ScIrRh6 (Fm-3m)

The starting structure is a calculated one from the Open Quantum Materials Database.

Method
Structure relaxed by r2SCAN in our DFT code. Also run on that structure: the hybrid HSE06 (our DFT code). Relaxed separately: PBEsol (our DFT code).

Computing times, on virtual CPUs of a shared AMD EPYC server
Method | k-points | One run
r2SCAN (our DFT code) | 9×9×9 | 49 s on 1 CPU
PBEsol (our DFT code) | 9×9×9 | 29 s on 1 CPU
v2-sregTM (VASP) | 9×9×9 | not given
r2SCAN+SOC (our DFT code) | 9×9×9 | 86 s on 1 CPU
HSE06 (our DFT code) | 7×7×7 | 43 s on 6 CPUs
PBEsol+DMFT (w2dynamics) | 14×14×14 | not given
One run is the wall time to compute the 8-atom cell from scratch, at fixed geometry with those k-points, plus any analysis of its bands, orbitals and charges, which differs between methods. DMFT's k-points and times are for primitive cells, which can have fewer atoms, and one run covers its bands and all the iterations of its loop.

The resistivity is only the part that phonons cause in a perfect, ordered crystal, by the Boltzmann equation with harmonic phonons and no thermal expansion. In tests, half of 74 compounds measured 1.1 to 2 times r2SCAN's value, or 1.2 to 2.1 times PBEsol's, in part from their defects. A quarter measured more, carbides often several times as much, and a few about a third less than was computed. Spin-orbit coupling is left out, and can matter with Ir: in tests with Ta, W, Re, Ir and Pt, leaving it out put the resistivity 4 to 36% low. HSE06 tends to make a metal's bands too wide and its moments too large, so a GGA is often nearer to measurement. The density of states is a broadened average over interpolated bands, and can be 20% or more from the value at the Fermi level itself.

Structure
{"space_group": "Fm-3m (No. 225)", "abc_angstrom": [7.684, 7.684, 7.684], "angles": [90, 90, 90], "sites": [["Sc", "4a", 0, 0, 0], ["Rh", "24d", 0, 0.25, 0.25], ["Ir", "4b", 0, 0, 0.5]]}

Properties
Formation energy (eV/atom): r2SCAN gives −0.393, PBEsol gives −0.363
Volume per atom (Å³): r2SCAN gives 14.18, PBEsol gives 13.95
Resistivity from phonons at 300 K (mean over directions), in μΩ cm: r2SCAN gives 8.7, PBEsol gives 8.3
Bulk modulus (GPa): PBEsol gives 268
Density of states at E_F (states/eV per atom): r2SCAN gives 0.86, HSE06 gives 0.69, PBEsol gives 0.89
Shear modulus (GPa): PBEsol gives 157

It has no band gap in r2SCAN, and the states at the Fermi level are mainly Rh d. It has none in HSE06 either. Dynamical mean-field theory (PBEsol+DMFT in w2dynamics; U = 4.5 eV and J = 0.67 eV on Rh d) describes the paramagnet at 600 K. Such results depend on U and J. The paramagnet is a Fermi liquid. It has a mass enhancement of 1.2 and no large unscreened d moment.

Stability
At 0 K, r2SCAN finds no imaginary vibration in a supercell of 64 atoms.